Relaxed structures: PbSi3

In PbSi3, one Si atom in 21 (next to 3 Pb and 1 Si) was replaced by Al or P. All runs used one cell of 28 atoms, in which the atoms and the lattice relaxed.

Al substituting for Si (next to 3 Pb and 1 Si) in PbSi3 (R3m), 1 in 21, relaxed in PBEsol (VASP):
{"group": "R3", "cell": {"a": 10.73, "c": 20.514}, "sites": [["Al", "3a", 0, 0, 0.2337], ["Pb", "3a", 0, 0, 0.6278], ["Pb", "9b", 0.0457, 0.2314, 0.2969], ["Pb", "9b", 0.1397, 0.7146, 0.6251], ["Si", "3a", 0, 0, 0.117], ["Si", "3a", 0, 0, 0.7593], ["Si", "9b", 0.0477, 0.241, 0.9079], ["Si", "9b", 0.049, 0.2402, 0.4261], ["Si", "9b", 0.0492, 0.2391, 0.7936], ["Si", "9b", 0.1416, 0.7143, 0.7553], ["Si", "9b", 0.1437, 0.7158, 0.1258], ["Si", "9b", 0.1471, 0.7209, 0.24]]}

P substituting for Si (next to 3 Pb and 1 Si) in PbSi3 (R3m), 1 in 21, relaxed in PBEsol (VASP):
{"group": "R3", "cell": {"a": 10.779, "c": 20.226}, "sites": [["P", "3a", 0, 0, 0.7598], ["Pb", "3a", 0, 0, 0.3742], ["Pb", "9b", 0.0528, 0.814, 0.0391], ["Pb", "9b", 0.1385, 0.4247, 0.374], ["Si", "3a", 0, 0, 0.2426], ["Si", "3a", 0, 0, 0.8723], ["Si", "9b", 0.0458, 0.8073, 0.4267], ["Si", "9b", 0.047, 0.8087, 0.5418], ["Si", "9b", 0.048, 0.8101, 0.907], ["Si", "9b", 0.1429, 0.4292, 0.8763], ["Si", "9b", 0.1438, 0.4305, 0.241], ["Si", "9b", 0.1484, 0.4291, 0.7611]]}
